Computed properties of CsRb3Cd2Sn2 (Pm)

The starting structure is a calculated one from the Open Quantum Materials Database.

How was it computed?
r2SCAN: meta-GGA DFT (our DFT code), gave the structure
PBEsol: plane-wave DFT (our DFT code), relaxed for itself
PET-MAD-S 1.6: machine-learned potential, relaxed for itself

Computing times, on virtual CPUs of a shared AMD EPYC server
Method | k-points | One run
r2SCAN (our DFT code) | 4×4×4 | 1.7 min on 1 CPU
r2SCAN (VASP) | 4×4×4 | not given
PBEsol (our DFT code) | 4×4×4 | 59 s on 1 CPU
rMS-RPBEl (VASP) | 4×4×4 | not given
r2SCAN+rVV10 (VASP) | 4×4×4 | not given
HSE06 (VASP) | 2×2×2 | not given
PET-MAD-S 1.6 | n/a | under 1 s on 1 CPU
One run is the wall time to compute the 8-atom cell from scratch, at fixed geometry with those k-points, plus any analysis of its bands, orbitals and charges, which differs between methods. Semilocal runs correct the energies, forces and stresses of HSE06 (VASP) for a coarse k-mesh, and a single run's time leaves them out.

Where are the atoms?
data_CsRb3Cd2Sn2
_symmetry_space_group_name_H-M 'Pm'
_symmetry_Int_Tables_number 6
_cell_length_a 7.152
_cell_length_b 6.785
_cell_length_c 7.413
_cell_angle_alpha 90
_cell_angle_beta 105.86
_cell_angle_gamma 90
loop_
_atom_site_label
_atom_site_fract_x
_atom_site_fract_y
_atom_site_fract_z
Rb1 0.6666 0 0.3342
Rb2 0.9438 0.5 0.6351
Rb3 0.288 0.5 0.3018
Cd1 0.4726 0.2499 0.8178
Sn1 0.2351 0 0.557
Sn2 0.7191 0.5 0.0712
Cs1 0.0084 0 0.0006

What does the calculation predict?
Formation energy (eV/atom): r2SCAN gives −0.286, PBEsol gives −0.204, PET-MAD-S 1.6 gives −0.283
Bulk modulus (GPa): PBEsol gives 13, PET-MAD-S 1.6 gives 12
Shear modulus (GPa): PBEsol gives 6, PET-MAD-S 1.6 gives 6

What is known of its stability?
At 0 K, PBEsol finds no imaginary vibration at the zone centre.